Tetragonal Ta2W3CN4 from first principles

Ta2W3CN4 was derived from Ta2Nb3CN4 (I4/mmm; itself made from NbN by substitution) by replacing Nb by W.

Structure relaxed by PBEsol in our DFT code. Relaxed separately: the machine-learned potential PET-MAD-S 1.6.

Computing times, on virtual CPUs of a shared Intel Xeon (Granite Rapids) server
Method | k-points | One run
PBEsol (our DFT code) | 10×10×10 | 95 s on 1 CPU
r2SCAN (our DFT code) | 10×10×10 | 76 s on 1 CPU
PET-MAD-S 1.6 | n/a | under 1 s on 1 CPU
One run is the wall time to compute the 10-atom cell from scratch, at fixed geometry with those k-points, plus any analysis of its bands, orbitals and charges, which differs between methods.

A machine-learned potential finds that this structure, once disturbed, distorts and gains at least 27 meV per atom. The density of states is a broadened average over interpolated bands, and can be 20% or more from the value at the Fermi level itself. The formation energy's elemental references include diamond-cubic C.

The crystal is tetragonal, I4/mmm (No. 139), with a = 2.927 Å, c = 24.595 Å. Its sites are C 2a (0, 0, 0); N 4e (0, 0, 0.3833), 4e (0, 0, 0.1842); W 4e (0, 0, 0.0892), 2b (0, 0, 1/2); Ta 4e (0, 0, 0.2951).

Property | PBEsol | PET-MAD-S 1.6
Formation energy (eV/atom) | −0.469 | −0.376
Volume per atom (Å³) | 10.53 | 10.71
Bulk modulus (GPa) | n/a | 311
Density of states at E_F (states/eV per atom) | 0.25 | n/a

It has no band gap in PBEsol, and the states at the Fermi level are mainly W d. Local-orbital PBEsol in the program SIESTA disagrees on the formation energy, giving −0.651 eV/atom.

At 0 K, PET-MAD-S 1.6 finds it unstable, with imaginary vibration at the zone centre (down to 61i cm⁻¹).